Relaxed structures from a DFT study of C on O's site in La2O3 (P-3m1)

They can include metastable forms and reference structures, such as a clean host or a free molecule. Learned potentials proposed many of the starting structures, and made any amorphous part.

A periodic cell (CLa48O71, charge +4), relaxed in r2SCAN:
120
Lattice="-11.8058 -6.8161 0 0 -13.6322 0 -7.8705 0 12.2532" pbc="T T T"
O -7.87 -13.625 0.017
O -5.932 -10.169 0.055
La -5.946 -14.753 1.538
La -9.8 -14.733 1.53
La -7.841 -11.354 1.516
La -5.885 -7.951 1.525
La -1.986 -7.876 1.546
La -11.759 -18.046 1.603
La -11.833 -11.34 1.555
La -3.95 -11.297 1.595
La -9.789 -7.998 1.583
La -7.864 -4.568 1.585
La -3.963 -4.546 1.566
La -2.061 -1.187 1.626
O -9.856 -12.464 2.139
O -1.91 -12.5 2.083
O -11.835 -9.032 2.146
O -9.875 -5.71 2.132
O -7.862 -15.934 2.165
O -11.807 -15.829 2.158
O -5.861 -12.484 2.174
O -7.856 -9.088 2.175
O -3.904 -9.056 2.196
O -5.909 -5.675 2.213
O -1.983 -5.641 2.201
O -3.987 -2.262 2.2
O -11.783 -18.119 3.986
O -13.757 -14.714 3.973
O -9.8 -14.735 3.959
O -5.932 -14.748 3.961
O -7.85 -11.377 3.962
O -11.82 -11.314 3.957
O -3.883 -11.329 3.998
O -9.831 -7.976 3.968
O -5.888 -7.962 3.965
O -13.833 -7.932 4.029
O -7.904 -4.585 4.007
O -3.966 -4.514 4.027
La -13.719 -19.287 4.649
La -7.86 -15.934 4.621
La -11.797 -15.84 4.626
La -9.859 -12.451 4.556
La -5.858 -12.489 4.62
La -7.843 -9.091 4.616
La -13.801 -12.454 4.667
La -11.832 -9.048 4.658
La -3.899 -9.019 4.666
La -9.877 -5.724 4.661
La -5.899 -5.718 4.668
La -4.003 -2.256 4.693
O -11.796 -6.785 6.013
O -3.945 -6.836 6.083
O -13.663 -16.937 6.198
O -9.838 -16.917 6.18
O -11.701 -13.608 6.163
O -7.871 -13.609 6.229
O -4.038 -13.574 6.195
O -9.793 -10.288 6.177
O -13.729 -10.234 6.151
O -5.972 -10.25 6.172
O -7.874 -6.938 6.189
O -5.989 -3.334 6.179
La -9.795 -14.705 7.472
La -7.881 -11.39 7.459
La -15.733 -18.161 7.634
La -15.76 -11.36 7.636
La -11.843 -11.316 7.612
La -13.786 -7.915 7.621
La -7.87 -4.537 7.631
La -13.727 -14.777 7.691
La -9.78 -7.977 7.677
La -5.933 -8.005 7.675
La -11.763 -4.441 7.658
La -5.936 -1.094 7.725
O -11.79 -9.021 8.247
O -13.725 -5.639 8.237
O -15.738 -15.887 8.288
O -13.799 -12.517 8.263
O -15.753 -9.073 8.282
O -9.847 -5.672 8.251
O -5.902 -5.711 8.259
O -11.605 -15.741 8.52
O -5.974 -12.398 8.477
O -7.884 -9.309 8.521
O -7.963 -2.239 8.467
O -9.784 -12.492 8.559
O -12.049 -11.196 10.003
O -13.787 -7.899 10.043
O -7.837 -4.668 10.046
O -15.603 -18.13 10.052
O -17.72 -14.781 10.095
O -13.783 -14.787 10.111
O -15.774 -11.356 10.065
O -9.82 -7.911 10.089
O -11.786 -4.488 10.062
O -17.658 -7.961 10.16
La -17.676 -12.557 10.741
La -13.866 -12.513 10.734
La -15.669 -9.11 10.737
La -11.835 -8.959 10.723
La -13.68 -5.653 10.729
La -9.852 -5.656 10.737
La -17.354 -19.334 10.815
La -15.745 -15.896 10.752
La -10.263 -12.221 10.846
La -7.657 -2.549 10.804
La -11.878 -15.937 10.876
La -7.876 -8.961 10.876
O -9.016 -14.256 11.461
O -7.888 -12.377 11.543
C -7.933 -13.644 11.892
O -11.84 -13.563 12.109
O -9.903 -10.188 12.107
O -17.69 -17.025 12.197
O -17.717 -10.252 12.224
O -7.878 -6.886 12.204
O -15.682 -6.755 12.228
O -11.812 -6.78 12.245
O -13.657 -3.37 12.216
O -9.844 -3.444 12.203

A periodic cell (CLa48O71, charge +6), relaxed in r2SCAN:
120
Lattice="-11.8058 -6.8161 0 0 -13.6322 0 -7.8705 0 12.2532" pbc="T T T"
O -3.947 -13.667 0.046
O -0.019 -6.888 0.022
O -5.875 -3.397 0.021
O -10.077 -10.16 0.147
O -1.847 -3.385 0.192
O -11.952 -7.438 0.394
La -9.83 -14.798 1.55
La -5.996 -14.803 1.534
La -11.84 -11.531 1.471
La -7.902 -11.423 1.533
La -9.623 -8.001 1.478
La -5.804 -7.969 1.53
La -3.948 -4.57 1.53
La -2.27 -1.168 1.534
La -11.834 -18.153 1.587
La -3.95 -11.371 1.562
La -1.958 -7.978 1.562
La -7.806 -4.571 1.592
O -5.917 -12.496 2.142
O -1.976 -12.532 2.135
O -7.786 -9.121 2.111
O -9.85 -5.738 2.061
O -7.916 -15.969 2.205
O -11.79 -15.944 2.17
O -9.868 -12.551 2.155
O -3.897 -9.124 2.179
O -5.885 -5.726 2.188
O -1.991 -5.744 2.183
O -4.072 -2.311 2.216
O -11.838 -11.173 3.814
O -13.683 -8.077 3.836
O -9.982 -8.117 3.776
O -3.95 -4.561 3.947
O -11.784 -18.2 3.98
O -13.734 -14.782 4.004
O -9.854 -14.77 3.986
O -5.968 -14.767 3.996
O -7.904 -11.411 3.95
O -3.91 -11.397 3.97
O -5.882 -7.996 3.956
O -7.884 -4.637 4.017
La -13.732 -19.381 4.612
La -7.919 -15.966 4.637
La -13.801 -12.482 4.626
La -9.928 -12.48 4.586
La -5.89 -12.499 4.56
La -7.871 -9.123 4.582
La -3.904 -9.092 4.647
La -9.874 -5.812 4.588
La -5.853 -5.749 4.649
La -3.969 -2.305 4.632
La -11.788 -15.927 4.667
La -11.843 -9.085 4.947
O -11.778 -6.856 5.997
O -13.77 -17.098 6.129
O -11.771 -13.467 6.146
O -5.988 -10.273 6.125
O -7.961 -7.056 6.138
O -15.739 -6.892 6.139
O -3.916 -6.783 6.051
O -9.8 -10.269 6.15
O -13.866 -10.17 6.175
O -9.791 -3.406 6.193
O -5.859 -3.337 6.167
O -7.885 -13.651 6.257
La -7.845 -11.431 7.431
La -15.621 -18.144 7.543
La -5.947 -1.11 7.473
La -13.783 -14.706 7.604
La -7.904 -4.59 7.597
La -11.753 -4.532 7.607
La -9.778 -14.747 7.725
La -11.828 -11.4 7.683
La -15.815 -11.307 7.669
La -9.766 -8.058 7.705
La -13.863 -7.971 7.714
La -5.957 -8.036 7.652
O -15.749 -15.852 8.212
O -11.823 -9.092 8.248
O -5.925 -5.73 8.24
O -11.793 -15.858 8.27
O -13.857 -12.449 8.31
O -9.849 -5.773 8.269
O -13.687 -5.725 8.257
O -7.792 -2.306 8.409
O -5.868 -12.473 8.45
O -9.763 -12.429 8.488
O -7.847 -9.379 8.543
O -15.939 -8.956 8.536
O -15.397 -17.994 9.93
O -13.76 -14.703 10.045
O -7.923 -4.737 10.042
O -17.744 -14.772 10.079
O -11.939 -11.356 10.088
O -15.839 -11.315 10.144
O -13.777 -7.971 10.118
O -9.81 -8.025 10.108
O -11.714 -4.512 10.082
O -9.841 -14.793 10.207
La -17.179 -18.975 10.727
La -11.897 -15.903 10.704
La -15.696 -15.78 10.706
La -17.731 -12.567 10.711
La -11.812 -9.104 10.746
La -9.887 -5.821 10.72
La -13.614 -5.679 10.726
La -13.9 -12.461 10.757
La -10.173 -12.521 10.811
La -8.078 -2.627 10.777
La -15.639 -9.106 10.859
La -7.864 -9.051 10.88
O -18.364 -7.474 10.982
O -7.762 -12.44 11.377
C -19.273 -6.846 11.651
O -17.645 -17.039 12.06
O -15.764 -13.658 12.241
O -9.8 -10.309 12.151
O -13.841 -10.185 12.166
O -15.734 -6.761 12.154
O -11.792 -6.842 12.22

A periodic cell (CLa24O35, charge +6), relaxed in r2SCAN:
60
Lattice="7.8705 0 -6.1266 -3.9353 6.8161 -6.1266 3.9353 6.8161 6.1266" pbc="T T T"
C 3.957 6.848 -11.389
O 2.037 5.728 -8.545
O 5.887 5.747 -8.548
O 3.945 9.072 -8.549
La 3.941 4.675 -7.479
La 2.084 7.949 -7.481
La 5.849 7.923 -7.484
O 2.226 3.537 -6.061
O 3.957 6.849 -6.106
O 7.692 7.006 -6.067
O 1.96 10.01 -6.061
O 5.909 3.621 -5.97
O 0.186 6.777 -5.966
O 5.78 10.159 -5.966
O 6.783 0.687 -5.261
O -2.792 7.483 -5.258
O 7.881 12.376 -5.254
La 7.914 2.83 -4.742
La -1.499 5.434 -4.742
La 5.46 12.286 -4.74
La 3.909 2.415 -4.628
La 7.828 9.023 -4.63
La 0.14 9.115 -4.628
La 2.088 5.688 -4.437
La 5.9 5.815 -4.44
La 3.888 9.052 -4.436
O 0.237 4.403 -3.799
O 4.008 4.591 -3.777
O 7.942 4.853 -3.803
O 1.977 7.937 -3.775
O 5.891 8.025 -3.777
O 3.697 11.298 -3.799
O 4.179 2.206 -2.268
O -0.175 8.988 -2.269
O 7.874 9.363 -2.273
O -0.006 2.222 -1.891
O 1.998 5.69 -1.936
O 5.945 5.735 -1.943
O 9.95 5.734 -1.895
O 3.933 9.128 -1.939
O 1.932 12.598 -1.887
La 2.131 1.261 -1.532
La 7.887 4.537 -1.486
La -0.012 4.606 -1.485
La 9.712 8.062 -1.533
La 0.03 11.232 -1.534
La 3.998 11.409 -1.484
La 4.016 4.544 -1.415
La 1.932 7.958 -1.412
La 5.93 8.053 -1.413
O 2.045 3.431 0.214
O 3.961 6.852 0.222
O 7.872 6.898 0.212
O 1.958 10.217 0.213
La 2.117 5.754 1.59
La 5.829 5.803 1.591
La 3.933 8.996 1.592
O 4.003 4.525 2.237
O 1.923 7.978 2.236
O 5.955 8.053 2.238

A periodic cell (CLa48O71, charge +6), relaxed in r2SCAN:
120
Lattice="-11.8058 -6.8161 0 0 -13.6322 0 -7.8705 0 12.2532" pbc="T T T"
O -5.994 -17.056 0.048
O -7.857 -13.621 0.046
O -5.814 -10.29 0.049
O -3.922 -6.806 0.016
O -11.766 -13.52 0.05
O -9.834 -16.969 0.155
O -3.973 -13.663 0.156
O -9.765 -10.239 0.151
O -1.929 -10.177 0.152
O -7.837 -6.845 0.151
O -2 -3.395 0.152
O -1.099 -12.979 0.815
O -11.796 -8.094 0.821
C -11.793 -6.808 0.819
O -10.678 -6.168 0.815
La -11.785 -17.642 1.407
La -11.787 -11.475 1.41
La -4.033 -11.292 1.41
La -9.371 -8.212 1.403
La -7.753 -4.468 1.41
La -2.414 -1.383 1.407
La -2.004 -7.872 1.547
La -3.956 -4.614 1.546
La -9.759 -14.679 1.566
La -5.992 -14.74 1.565
La -7.819 -11.445 1.563
La -5.801 -7.93 1.553
O -7.869 -15.914 2.223
O -9.833 -12.465 2.222
O -5.867 -12.487 2.223
O -3.91 -9.089 2.192
O -5.904 -5.671 2.192
O -1.951 -5.655 2.191
O -11.785 -15.613 2.287
O -7.615 -9.225 2.288
O -4.171 -2.399 2.288
O -11.791 -18.222 3.682
O -13.716 -7.91 3.681
O -9.877 -7.922 3.678
O -3.71 -11.461 3.755
O -11.803 -11.113 3.755
O -8.062 -4.664 3.754
O -13.785 -14.729 4.037
O -5.85 -7.935 4.037
O -3.936 -4.572 4.038
O -9.792 -14.725 4.067
O -5.937 -14.748 4.066
O -7.844 -11.394 4.067
La -7.894 -15.975 4.623
La -5.803 -12.479 4.621
La -13.731 -12.429 4.602
La -9.875 -12.416 4.622
La -3.887 -9.133 4.607
La -5.956 -5.674 4.605
La -11.787 -15.861 4.666
La -7.831 -9.096 4.666
La -3.955 -2.276 4.666
La -13.704 -19.33 4.763
La -11.8 -9.016 4.761
La -9.879 -5.71 4.758
O -11.792 -6.808 6.039
O -13.696 -17.153 6.082
O -11.797 -13.503 6.09
O -5.783 -10.271 6.089
O -13.688 -10.1 6.08
O -9.913 -10.098 6.07
O -15.587 -6.787 6.069
O -7.998 -6.804 6.075
O -9.881 -3.534 6.069
O -5.995 -3.463 6.088
O -15.728 -13.625 6.24
O -7.86 -13.625 6.318
La -15.668 -18.158 7.644
La -13.772 -14.681 7.599
La -9.797 -14.679 7.615
La -15.792 -11.402 7.596
La -7.803 -11.417 7.616
La -11.832 -11.303 7.642
La -5.814 -7.974 7.596
La -7.883 -4.591 7.642
La -5.974 -1.142 7.614
La -13.807 -7.95 7.684
La -9.798 -7.981 7.686
La -11.777 -4.493 7.688
O -15.673 -15.901 8.292
O -11.764 -15.833 8.278
O -5.827 -12.508 8.292
O -13.785 -12.437 8.29
O -9.839 -12.422 8.293
O -15.797 -9.086 8.275
O -7.817 -9.136 8.276
O -11.81 -9.034 8.332
O -13.714 -5.682 8.332
O -9.858 -5.708 8.332
O -5.925 -5.716 8.289
O -7.907 -2.308 8.293
O -15.679 -18.151 10.115
O -17.669 -14.788 10.07
O -13.75 -14.719 10.071
O -15.77 -11.36 10.068
O -11.834 -11.316 10.114
O -13.812 -7.955 10.126
O -9.791 -7.981 10.129
O -7.87 -4.586 10.114
O -11.779 -4.486 10.129
O -9.783 -14.694 10.206
O -7.825 -11.421 10.206
O -17.774 -7.936 10.206
La -17.574 -19.271 10.666
La -15.682 -15.863 10.725
La -11.827 -15.861 10.665
La -17.692 -12.543 10.725
La -13.815 -12.461 10.726
La -9.916 -12.395 10.667
La -15.742 -9.124 10.663
La -7.814 -9.069 10.664
La -11.821 -9.037 10.746
La -13.712 -5.669 10.746
La -9.849 -5.715 10.748
La -7.892 -2.385 10.667

A periodic cell (CLa24O35, charge +6), relaxed in r2SCAN:
60
Lattice="7.8705 0 -6.1266 -3.9353 6.8161 -6.1266 3.9353 6.8161 6.1266" pbc="T T T"
O 1.927 5.831 -8.456
O 5.917 5.82 -8.37
O 4.01 9.09 -8.395
La 3.871 4.719 -7.713
La 2.12 7.959 -7.392
La 5.872 7.959 -7.313
O 0.159 6.817 -6.162
O 7.824 6.831 -6.169
O 1.929 3.53 -6.063
O 3.929 6.827 -6.127
O 1.819 10.103 -6.04
O 5.836 10.182 -5.999
O 6.012 3.464 -5.912
O 7.045 0.44 -5.604
O -2.564 7.526 -5.589
La 3.833 2.461 -4.827
La 5.742 12.25 -4.65
La -1.854 5.368 -4.568
La 0.02 9.138 -4.637
La 7.894 2.765 -4.521
La 1.878 5.623 -4.507
La 5.814 5.731 -4.49
La 3.836 9.052 -4.455
La 7.838 9.105 -4.53
O 7.863 11.41 -4.023
O 3.865 4.593 -3.92
O 1.878 7.926 -3.892
O 5.858 7.971 -3.891
O 3.808 11.314 -3.906
O 7.88 4.825 -3.774
O -0.005 4.266 -3.695
O 4.377 2.219 -2.529
O -0.22 9.018 -2.278
O 1.933 5.659 -2.077
O 7.733 9.234 -2.085
O 1.944 12.536 -2.079
O 5.842 5.669 -2.038
O 9.904 5.686 -1.988
O 3.855 9.081 -2.026
La 2.536 1.065 -1.706
La 0.002 11.24 -1.558
La 3.936 4.528 -1.512
La 1.843 7.917 -1.507
La 5.817 7.948 -1.493
La 9.516 7.934 -1.5
La 3.953 11.379 -1.511
La 7.862 4.598 -1.409
La -0.016 4.683 -1.357
O 0.165 1.458 -1.192
C 0.244 0.809 -0.083
O 7.878 6.835 0.028
O 3.905 6.793 0.109
O 1.939 10.231 0.089
O 1.916 3.57 0.241
La 3.923 9.017 1.287
La 5.841 5.707 1.521
La 2.071 5.767 1.593
O 5.915 8.044 2.139
O 3.968 4.522 2.242
O 2.002 8.069 2.299

A periodic cell (CLa48O71, charge +6), relaxed in r2SCAN:
120
Lattice="-11.8058 -6.8161 0 0 -13.6322 0 -7.8705 0 12.2532" pbc="T T T"
O -5.858 -10.258 0.005
O -9.783 -10.225 0.014
O -5.927 -3.41 0.036
O -2.004 -3.38 0.036
O -9.921 -16.895 0.17
O -1.882 -10.274 0.177
O -0.918 -13.187 0.429
O -10.532 -6.099 0.485
La -4.033 -11.251 1.369
La -9.706 -8.237 1.422
La -7.75 -4.45 1.379
La -9.743 -14.694 1.519
La -5.894 -14.745 1.496
La -11.801 -11.375 1.483
La -7.824 -11.412 1.504
La -5.896 -7.919 1.457
La -2.02 -7.857 1.52
La -3.962 -4.571 1.497
La -2.111 -1.409 1.454
La -11.805 -17.691 1.563
O -11.796 -9.066 2.009
O -7.814 -15.898 2.142
O -5.851 -12.475 2.141
O -7.788 -9.155 2.141
O -3.945 -9.044 2.108
O -5.921 -5.654 2.13
O -9.826 -12.449 2.155
O -1.966 -5.639 2.156
O -4.021 -2.333 2.197
O -11.798 -15.637 2.265
O -3.681 -11.425 3.707
O -9.799 -7.809 3.731
O -8.082 -4.651 3.724
O -11.779 -18.21 3.781
O -13.795 -7.812 3.774
O -11.797 -11.285 3.908
O -5.888 -7.935 3.894
O -13.79 -14.721 3.988
O -9.776 -14.746 3.977
O -5.903 -14.745 3.965
O -7.812 -11.382 4.013
O -3.959 -4.54 3.971
La -5.757 -12.482 4.525
La -3.921 -9.076 4.549
La -11.8 -8.99 4.512
La -7.851 -9.05 4.548
La -7.864 -15.964 4.568
La -9.849 -12.463 4.559
La -13.776 -12.435 4.595
La -5.943 -5.686 4.556
La -3.936 -2.255 4.608
La -11.782 -15.808 4.68
La -13.718 -19.305 4.835
La -9.855 -5.705 4.845
O -15.678 -20.361 6.044
O -5.799 -10.229 6.042
O -13.716 -10.098 6.029
O -11.777 -6.84 5.981
O -13.735 -17.063 6.09
O -11.74 -13.607 6.079
O -9.776 -10.111 6.057
O -7.91 -6.881 6.092
O -4.012 -6.814 6.105
O -9.837 -3.456 6.09
O -6.011 -3.449 6.059
O -7.843 -13.651 6.221
La -7.807 -11.4 7.307
La -15.805 -11.383 7.548
La -11.823 -11.285 7.526
La -15.653 -18.089 7.567
La -13.756 -14.707 7.563
La -9.788 -14.694 7.599
La -13.771 -7.977 7.598
La -5.872 -7.974 7.597
La -7.856 -4.559 7.62
La -5.949 -1.117 7.569
La -9.748 -8.053 7.665
La -11.742 -4.49 7.656
O -13.788 -12.444 8.174
O -15.781 -9.077 8.213
O -13.696 -5.688 8.204
O -11.769 -15.85 8.255
O -15.7 -15.84 8.258
O -9.777 -12.372 8.288
O -5.866 -12.43 8.267
O -11.776 -9.043 8.268
O -9.818 -5.742 8.253
O -5.929 -5.71 8.277
O -7.871 -2.288 8.297
O -7.805 -9.324 8.423
O -15.505 -18.051 10.003
O -13.732 -14.714 10.034
O -15.777 -11.359 9.999
O -11.945 -11.267 9.995
O -13.78 -7.958 10.034
O -17.685 -14.772 10.063
O -9.812 -14.742 10.098
O -17.717 -7.967 10.116
O -9.784 -8.007 10.106
O -11.728 -4.506 10.052
O -7.872 -4.538 10.074
La -17.191 -19.4 10.566
La -10.198 -12.523 10.635
La -15.714 -9.142 10.649
La -7.876 -2.362 10.637
La -11.808 -15.899 10.671
La -15.668 -15.806 10.683
La -17.706 -12.512 10.715
La -13.864 -12.462 10.655
La -11.827 -9.023 10.679
La -13.619 -5.69 10.677
La -9.81 -5.726 10.712
La -7.797 -8.991 10.784
O -7.765 -12.181 10.982
C -19.519 -19.632 12.1
O -7.849 -6.862 12.125
O -15.715 -13.597 12.222
O -11.766 -13.584 12.249
O -15.629 -6.792 12.176
O -11.785 -6.786 12.184

A periodic cell (CLa24O35, charge +1, atomic moments summing to 0.6 μB), relaxed in r2SCAN:
60
Lattice="7.8705 0 -6.1266 -3.9353 6.8161 -6.1266 3.9353 6.8161 6.1266" pbc="T T T"
O 1.968 5.616 -8.261
O 5.903 5.654 -8.263
O 3.941 9.089 -8.324
La 3.946 4.499 -7.632
La 2.001 7.911 -7.642
La 5.854 7.904 -7.636
O 3.933 6.84 -6.159
O 0.122 6.87 -6.179
O 5.891 3.365 -6.128
O 5.798 10.285 -6.125
La 5.912 5.693 -4.675
La 3.994 2.233 -4.641
La 7.879 2.278 -4.617
La -1.948 5.649 -4.589
La 1.99 5.728 -4.633
La 7.919 9.046 -4.613
La 0.035 9.095 -4.583
La 3.914 9.156 -4.598
La 5.833 12.427 -4.552
O 5.944 1.061 -4.007
O 3.933 4.539 -4.042
O 7.876 4.548 -4.026
O 0.033 4.56 -3.999
O -1.943 7.941 -3.965
O 1.996 7.987 -3.95
O 5.901 7.983 -4.012
O 7.867 11.319 -3.952
O 3.733 11.465 -3.74
O 0.025 2.347 -2.211
O 4.063 2.335 -2.24
O 1.985 5.699 -2.198
O 5.899 5.704 -2.231
O 9.786 5.66 -2.25
O -0.028 8.992 -2.153
O 3.961 9.111 -2.182
O 7.9 9.052 -2.183
La 7.846 4.544 -1.582
La 3.952 4.58 -1.597
La 5.91 7.973 -1.577
La 2.061 1.389 -1.472
La 0.017 4.585 -1.519
La 9.878 7.941 -1.534
La 1.989 7.966 -1.493
La -0.217 11.198 -1.456
La 3.984 11.313 -1.368
O 1.214 12.933 -0.87
C 0.127 13.573 -0.159
O 5.836 10.186 -0.075
O 2.077 3.443 -0.044
O 5.954 3.47 0.014
O 0.029 6.798 0.015
O 3.973 6.803 -0.011
O 7.838 6.763 0.004
O 2.031 10.125 -0.03
La 5.885 5.695 1.268
La 2.004 5.672 1.497
La 3.981 9.067 1.533
O 2.011 7.94 2.165
O 5.954 7.859 2.247
O 4.045 4.571 2.269

A periodic cell (CLa24O35, charge +6), relaxed in HSE06:
60
Lattice="7.8705 0 -6.1266 -3.9353 6.8161 -6.1266 3.9353 6.8161 6.1266" pbc="T T T"
C 3.959 6.85 -11.38
O 2.03 5.731 -8.539
O 5.895 5.743 -8.539
O 3.949 9.082 -8.539
La 3.936 4.67 -7.494
La 5.856 7.922 -7.49
La 2.082 7.961 -7.488
O 2.242 3.533 -6.067
O 3.958 6.847 -6.129
O 7.689 7.022 -6.069
O 1.945 9.998 -6.066
O 5.908 3.618 -5.957
O 0.181 6.776 -5.957
O 5.784 10.16 -5.954
O 6.792 0.685 -5.254
O -2.798 7.479 -5.251
O 7.882 12.387 -5.248
La 7.914 2.832 -4.743
La -1.499 5.433 -4.743
La 5.461 12.287 -4.742
La 3.885 2.419 -4.624
La 7.836 9.002 -4.626
La 0.155 9.129 -4.625
La 2.081 5.698 -4.446
La 5.897 5.802 -4.446
La 3.898 9.052 -4.447
O 0.239 4.4 -3.809
O 3.995 4.6 -3.787
O 7.941 4.855 -3.81
O 1.991 7.944 -3.787
O 5.891 8.009 -3.789
O 3.695 11.298 -3.81
O 4.163 2.21 -2.267
O -0.162 8.995 -2.266
O 7.875 9.347 -2.27
O 1.994 5.694 -1.954
O 5.942 5.729 -1.956
O 3.94 9.129 -1.957
O -0.004 2.23 -1.887
O 9.942 5.731 -1.887
O 1.939 12.593 -1.883
La 2.132 1.258 -1.524
La 7.882 4.53 -1.501
La -0.014 4.613 -1.501
La 9.716 8.067 -1.522
La 0.027 11.231 -1.523
La 4.008 11.407 -1.504
La 4.013 4.55 -1.432
La 1.94 7.957 -1.432
La 5.925 8.046 -1.432
O 2.047 3.433 0.23
O 3.959 6.851 0.231
O 7.872 6.901 0.229
O 1.957 10.216 0.228
La 2.127 5.75 1.611
La 5.824 5.816 1.61
La 3.922 8.987 1.609
O 4.01 4.532 2.252
O 1.926 7.963 2.252
O 5.94 8.055 2.25

A periodic cell (CLa24O35, charge +5, net moment 1 μB), relaxed in HSE06:
60
Lattice="7.8705 0 -6.1266 -3.9353 6.8161 -6.1266 3.9353 6.8161 6.1266" pbc="T T T"
C 3.936 6.816 -11.795
O 2.017 5.698 -8.482
O 5.864 5.715 -8.481
O 3.924 9.037 -8.481
La 3.925 4.629 -7.45
La 5.836 7.903 -7.453
La 2.045 7.916 -7.45
O 3.937 6.816 -6.101
O 2.213 3.475 -6.046
O 5.895 3.593 -5.954
O 0.163 6.729 -5.956
O 7.688 6.995 -6.045
O 1.904 9.978 -6.043
O 5.748 10.126 -5.953
O 6.74 0.673 -5.354
O -2.786 7.46 -5.352
O 7.855 12.317 -5.351
La 7.891 2.701 -4.697
La -1.605 5.448 -4.697
La 5.522 12.3 -4.697
La 3.868 2.365 -4.614
La 7.826 8.985 -4.614
La 0.112 9.098 -4.614
La 2.035 5.667 -4.438
La 5.881 5.745 -4.435
La 3.89 9.037 -4.435
O 0.184 4.402 -3.814
O 3.961 4.553 -3.785
O 7.902 4.774 -3.814
O 1.963 7.925 -3.786
O 5.883 7.97 -3.787
O 3.721 11.273 -3.816
O 4.135 2.164 -2.257
O -0.191 8.971 -2.257
O 7.863 9.316 -2.259
O -0.028 2.236 -1.971
O 1.97 5.67 -1.961
O 5.912 5.687 -1.959
O 9.884 5.676 -1.969
O 3.926 9.092 -1.96
O 1.95 12.539 -1.971
La 2.07 1.203 -1.525
La 7.866 4.504 -1.486
La -0.032 4.57 -1.486
La 9.729 8.009 -1.525
La 0.005 11.241 -1.525
La 3.974 11.376 -1.489
La 3.976 4.514 -1.423
La 1.922 7.933 -1.423
La 5.91 8.002 -1.423
O 1.997 3.423 0.211
O 3.935 6.816 0.199
O 7.844 6.836 0.212
O 1.966 10.194 0.21
La 2.077 5.707 1.595
La 5.825 5.762 1.596
La 3.903 8.98 1.595
O 3.98 4.5 2.223
O 1.908 7.935 2.224
O 5.918 8.013 2.223

A periodic cell (CLa24O35, charge +4), relaxed in HSE06:
60
Lattice="7.8705 0 -6.1266 -3.9353 6.8161 -6.1266 3.9353 6.8161 6.1266" pbc="T T T"
O 1.947 5.693 -8.366
O 5.963 5.751 -8.362
O 3.925 9.176 -8.282
La 3.968 4.718 -7.708
La 2.058 7.938 -7.712
La 5.878 7.99 -7.687
O 5.941 3.506 -6.329
O 3.952 6.822 -6.28
O -0.008 6.718 -6.214
O 6.022 10.141 -6.225
La 1.931 5.59 -4.682
La 3.924 9.037 -4.7
La -0.012 9.112 -4.669
La 3.862 2.262 -4.603
La -1.849 5.644 -4.583
La 5.927 5.686 -4.618
La 7.853 9.115 -4.635
La 5.846 12.438 -4.606
La 7.92 2.496 -4.541
O 5.97 1.151 -4.148
O 3.947 4.511 -4.078
O 1.946 7.916 -4.147
O 5.909 7.916 -4.069
O -2.033 7.974 -4.127
O 3.896 11.354 -4.105
O 7.917 11.451 -4.099
O -0.019 4.322 -3.833
O 8.024 4.735 -3.745
O 1.981 5.649 -2.315
O 0.014 8.945 -2.314
O 3.9 9.047 -2.316
O 7.643 9.287 -2.277
O 4.038 2.259 -2.231
O 5.849 5.676 -2.225
O 2.022 12.416 -2.199
La 1.979 7.864 -1.685
La 3.922 4.529 -1.592
La 5.83 7.944 -1.613
La 3.988 11.279 -1.613
La 2.314 0.987 -1.488
La 0.034 4.654 -1.475
La 0.202 11.05 -1.477
La 7.702 4.566 -1.383
La 9.442 8.268 -1.416
O 10.689 6.212 -0.859
O 0.013 1.26 -0.709
O 7.787 6.951 -0.213
O 5.882 3.538 -0.091
O 0.13 6.68 -0.079
O 1.979 10.061 -0.1
O 1.962 3.616 -0.044
O 3.872 6.831 0.007
O 5.722 10.167 0.019
La 3.91 9.033 1.289
La 2.001 5.761 1.357
La 5.796 5.675 1.558
O 3.839 4.554 2.28
O 5.826 7.982 2.288
O 1.999 7.97 2.41
C 3.915 6.798 5.67

A periodic cell (CLa24O35, charge +3, net moment 1 μB), relaxed in HSE06:
60
Lattice="7.8705 0 -6.1266 -3.9353 6.8161 -6.1266 3.9353 6.8161 6.1266" pbc="T T T"
C 3.918 6.839 -12.005
O 3.968 9.07 -8.52
O 1.963 5.782 -8.386
O 5.868 5.8 -8.391
La 3.897 4.602 -7.64
La 2.045 7.968 -7.473
La 5.848 7.977 -7.403
O 3.919 6.909 -6.104
O 0.216 6.953 -6.088
O 7.749 6.951 -6.143
O 2.067 3.497 -6.033
O 1.928 10.059 -6.045
O 5.797 10.151 -6.035
O 5.97 3.576 -5.946
O -2.78 7.462 -5.442
O 6.75 0.676 -5.308
La 3.858 2.407 -4.735
La 7.936 2.695 -4.725
La 0.11 9.13 -4.654
La -2.007 5.385 -4.624
La 5.82 12.218 -4.638
La 1.943 5.714 -4.542
La 5.866 5.721 -4.519
La 7.856 8.993 -4.49
La 3.897 9.069 -4.436
O 0.01 4.508 -3.939
O 3.896 4.582 -3.912
O 7.919 4.8 -3.881
O 7.829 11.226 -3.859
O 1.964 7.968 -3.814
O 5.863 7.957 -3.813
O 3.865 11.305 -3.829
O 4.151 2.22 -2.375
O -0.208 9.01 -2.307
O 0.048 2.311 -2.058
O 5.874 5.649 -2.075
O 1.945 5.681 -2.076
O 9.908 5.672 -2.082
O 1.992 12.559 -2.059
O 3.906 9.115 -1.978
O 7.87 9.088 -1.992
La 2.111 1.2 -1.568
La 0.032 11.297 -1.551
La 3.936 4.531 -1.512
La -0.053 4.64 -1.544
La 7.894 4.579 -1.507
La 9.835 7.953 -1.497
La 3.969 11.414 -1.466
La 5.864 7.926 -1.42
La 1.88 7.969 -1.446
O 7.829 6.672 0.087
O 3.943 6.796 0.106
O 1.843 10.212 0.067
O 2.071 3.451 0.175
La 5.947 5.727 1.543
La 2.115 5.725 1.554
La 3.952 9.055 1.558
O 5.939 8.015 2.136
O 4.033 4.544 2.214
O 1.997 7.966 2.219
